Relaxed structures: Pb2ZrTiO6

In Pb2ZrTiO6, every Pb atom was replaced by Ge or Ba. Each began in the structure of Pb2ZrTiO6, and the atoms and the lattice relaxed within its symmetry.

Ba2ZrTiO6 (R-3m), held on the lattice of Pb2ZrTiO6, relaxed in PBEsol (GPAW):
{"group": "R-3m", "cell": {"a": 5.703, "c": 14.163}, "sites": [["Ba", "6c", 0, 0, 0.2503], ["O", "18h", 0.0088, 0.5044, 0.7476], ["Ti", "3a", 0, 0, 0], ["Zr", "3b", 0, 0, 0.5]]}
